Relaxed structures: AsOF

In AsOF, every O atom was replaced by S or Se. Each began in the structure of AsOF, and the atoms and the lattice relaxed within its symmetry.

AsOF (P21), relaxed in rVV10 (our DFT code):
{"group": "P2_1", "cell": {"a": 4.0, "b": 4.503, "c": 5.542, "beta": 95.64}, "sites": [["As", "2a", 0.3513, 0.5261, 0.3071], ["F", "2a", 0.3397, 0.8479, 0.8701], ["O", "2a", 0.3025, 0.2033, 0.4968]]}

AsOF (P21), relaxed in LDA (GPAW):
{"group": "P2_1", "cell": {"a": 3.761, "b": 4.253, "c": 5.43, "beta": 98.73}, "sites": [["As", "2a", 0.3298, 0.5403, 0.301], ["F", "2a", 0.3615, 0.8256, 0.8626], ["O", "2a", 0.2837, 0.2113, 0.5008]]}

AsOF (P21), relaxed in r2SCAN+D3(BJ) (our DFT code):
{"group": "P2_1", "cell": {"a": 4.142, "b": 4.402, "c": 5.573, "beta": 103.25}, "sites": [["As", "2a", 0.3431, 0.5267, 0.3025], ["F", "2a", 0.3842, 0.8325, 0.8469], ["O", "2a", 0.3114, 0.218, 0.5006]]}

AsOF (P21), relaxed in HSE06+D3(BJ) (our DFT code):
{"group": "P2_1", "cell": {"a": 4.168, "b": 4.451, "c": 5.571, "beta": 99.73}, "sites": [["As", "2a", 0.3552, 0.522, 0.308], ["F", "2a", 0.3647, 0.8479, 0.8522], ["O", "2a", 0.3203, 0.2073, 0.4954]]}

AsSF (P21), relaxed in rVV10 (our DFT code):
{"group": "P2_1", "cell": {"a": 4.197, "b": 5.439, "c": 5.462, "beta": 110.44}, "sites": [["As", "2a", 0.3105, 0.528, 0.2656], ["F", "2a", 0.4537, 0.9107, 0.936], ["S", "2a", 0.1998, 0.1385, 0.3976]]}

AsSF (P21), relaxed in LDA (GPAW):
{"group": "P2_1", "cell": {"a": 3.861, "b": 5.244, "c": 5.185, "beta": 110.05}, "sites": [["As", "2a", 0.2153, 0.5383, 0.2411], ["F", "2a", 0.0353, 0.9033, 0.5488], ["S", "2a", 0.3197, 0.1356, 0.1026]]}

AsSF (P21), relaxed in r2SCAN+D3(BJ) (our DFT code):
{"group": "P2_1", "cell": {"a": 4.281, "b": 5.346, "c": 5.479, "beta": 111.61}, "sites": [["As", "2a", 0.3169, 0.5254, 0.2676], ["F", "2a", 0.4618, 0.9113, 0.9267], ["S", "2a", 0.2098, 0.1405, 0.3988]]}

AsSF (P21), relaxed in HSE06+D3(BJ) (our DFT code):
{"group": "P2_1", "cell": {"a": 4.232, "b": 5.299, "c": 5.456, "beta": 111.1}, "sites": [["As", "2a", 0.3161, 0.5265, 0.2693], ["F", "2a", 0.46, 0.9121, 0.9257], ["S", "2a", 0.2099, 0.1385, 0.3988]]}

AsSeF (P21), relaxed in LDA (GPAW):
{"group": "P2_1", "cell": {"a": 3.914, "b": 5.456, "c": 5.289, "beta": 109.7}, "sites": [["As", "2a", 0.2171, 0.5405, 0.2481], ["F", "2a", 0.0344, 0.9065, 0.5464], ["Se", "2a", 0.3442, 0.1302, 0.1117]]}

AsSeF (P21), relaxed in r2SCAN+D3(BJ) (our DFT code):
{"group": "P2_1", "cell": {"a": 4.312, "b": 5.563, "c": 5.623, "beta": 111.45}, "sites": [["As", "2a", 0.3153, 0.5266, 0.2633], ["F", "2a", 0.467, 0.9177, 0.9298], ["Se", "2a", 0.1853, 0.1329, 0.3868]]}

AsSeF (P21), relaxed in HSE06+D3(BJ) (our DFT code):
{"group": "P2_1", "cell": {"a": 4.221, "b": 5.504, "c": 5.562, "beta": 110.96}, "sites": [["As", "2a", 0.3111, 0.5285, 0.2637], ["F", "2a", 0.4677, 0.9181, 0.9322], ["Se", "2a", 0.182, 0.1306, 0.3867]]}
